Relaxed structures: CsY2TlSe4

In CsY2TlSe4, every Se atom was replaced by S or Te. Each began in the structure of CsY2TlSe4, and the atoms and the lattice relaxed within its symmetry.

CsY2TlSe4 (P-6m2), relaxed in rVV10+SOC (our DFT code):
{"group": "P-6m2", "cell": {"a": 4.219, "c": 16.099}, "sites": [["Cs", "1a", 0, 0, 0], ["Se", "2g", 0, 0, 0.3587], ["Se", "2h", "1/3", "2/3", 0.1614], ["Tl", "1d", "1/3", "2/3", 0.5], ["Y", "2i", "2/3", "1/3", 0.2601]]}

CsY2TlSe4 (P-6m2), relaxed in SCAN (VASP):
{"group": "P-6m2", "cell": {"a": 4.196, "c": 16.068}, "sites": [["Cs", "1a", 0, 0, 0], ["Se", "2g", 0, 0, 0.3583], ["Se", "2h", "1/3", "2/3", 0.1634], ["Tl", "1d", "1/3", "2/3", 0.5], ["Y", "2i", "2/3", "1/3", 0.2609]]}

CsY2TlSe4 (P-6m2), relaxed in B3PW91 (VASP):
{"group": "P-6m2", "cell": {"a": 4.214, "c": 16.128}, "sites": [["Cs", "1a", 0, 0, 0], ["Se", "2g", 0, 0, 0.3567], ["Se", "2h", "1/3", "2/3", 0.1632], ["Tl", "1d", "1/3", "2/3", 0.5], ["Y", "2i", "2/3", "1/3", 0.26]]}

CsY2TlSe4 (P-6m2), relaxed in LDA (CP2K):
{"group": "P-6m2", "cell": {"a": 4.1, "c": 15.654}, "sites": [["Cs", "1a", 0, 0, 0], ["Se", "2g", 0, 0, 0.3602], ["Se", "2h", "1/3", "2/3", 0.1614], ["Tl", "1d", "1/3", "2/3", 0.5], ["Y", "2i", "2/3", "1/3", 0.2607]]}

CsY2TlS4 (P-6m2), relaxed in rVV10+SOC (our DFT code):
{"group": "P-6m2", "cell": {"a": 4.061, "c": 15.524}, "sites": [["Cs", "1a", 0, 0, 0], ["S", "2g", 0, 0, 0.3551], ["S", "2h", "1/3", "2/3", 0.1632], ["Tl", "1d", "1/3", "2/3", 0.5], ["Y", "2i", "2/3", "1/3", 0.2595]]}

CsY2TlS4 (P-6m2), relaxed in B3PW91 (VASP):
{"group": "P-6m2", "cell": {"a": 4.059, "c": 15.555}, "sites": [["Cs", "1a", 0, 0, 0], ["S", "2g", 0, 0, 0.3535], ["S", "2h", "1/3", "2/3", 0.1647], ["Tl", "1d", "1/3", "2/3", 0.5], ["Y", "2i", "2/3", "1/3", 0.2594]]}

CsY2TlTe4 (P-6m2), relaxed in rVV10+SOC (our DFT code):
{"group": "P-6m2", "cell": {"a": 4.491, "c": 17.09}, "sites": [["Cs", "1a", 0, 0, 0], ["Te", "2g", 0, 0, 0.3636], ["Te", "2h", "1/3", "2/3", 0.1597], ["Tl", "1d", "1/3", "2/3", 0.5], ["Y", "2i", "2/3", "1/3", 0.2614]]}

CsY2TlTe4 (P-6m2), relaxed in SCAN (VASP):
{"group": "P-6m2", "cell": {"a": 4.479, "c": 17.092}, "sites": [["Cs", "1a", 0, 0, 0], ["Te", "2g", 0, 0, 0.3632], ["Te", "2h", "1/3", "2/3", 0.1618], ["Tl", "1d", "1/3", "2/3", 0.5], ["Y", "2i", "2/3", "1/3", 0.2621]]}

CsY2TlTe4 (P-6m2), relaxed in B3PW91 (VASP):
{"group": "P-6m2", "cell": {"a": 4.494, "c": 17.152}, "sites": [["Cs", "1a", 0, 0, 0], ["Te", "2g", 0, 0, 0.3614], ["Te", "2h", "1/3", "2/3", 0.1619], ["Tl", "1d", "1/3", "2/3", 0.5], ["Y", "2i", "2/3", "1/3", 0.2615]]}

CsY2TlTe4 (P-6m2), relaxed in LDA (CP2K):
{"group": "P-6m2", "cell": {"a": 4.363, "c": 16.658}, "sites": [["Cs", "1a", 0, 0, 0], ["Te", "2g", 0, 0, 0.365], ["Te", "2h", "1/3", "2/3", 0.1601], ["Tl", "1d", "1/3", "2/3", 0.5], ["Y", "2i", "2/3", "1/3", 0.2623]]}

CsY2TlS4 (P-6m2), held on the lattice of CsY2TlSe4, relaxed in rVV10+SOC (our DFT code):
{"group": "P-6m2", "cell": {"a": 4.219, "c": 16.102}, "sites": [["Cs", "1a", 0, 0, 0], ["S", "2g", 0, 0, 0.3505], ["S", "2h", "1/3", "2/3", 0.1675], ["Tl", "1d", "1/3", "2/3", 0.5], ["Y", "2i", "2/3", "1/3", 0.2595]]}

CsY2TlS4 (P-6m2), held on the lattice of CsY2TlSe4, relaxed in SCAN (VASP):
{"group": "P-6m2", "cell": {"a": 4.196, "c": 16.068}, "sites": [["Cs", "1a", 0, 0, 0], ["S", "2g", 0, 0, 0.3507], ["S", "2h", "1/3", "2/3", 0.1693], ["Tl", "1d", "1/3", "2/3", 0.5], ["Y", "2i", "2/3", "1/3", 0.2608]]}

CsY2TlS4 (P-6m2), held on the lattice of CsY2TlSe4, relaxed in B3PW91 (VASP):
{"group": "P-6m2", "cell": {"a": 4.214, "c": 16.127}, "sites": [["Cs", "1a", 0, 0, 0], ["S", "2g", 0, 0, 0.3487], ["S", "2h", "1/3", "2/3", 0.169], ["Tl", "1d", "1/3", "2/3", 0.5], ["Y", "2i", "2/3", "1/3", 0.2593]]}
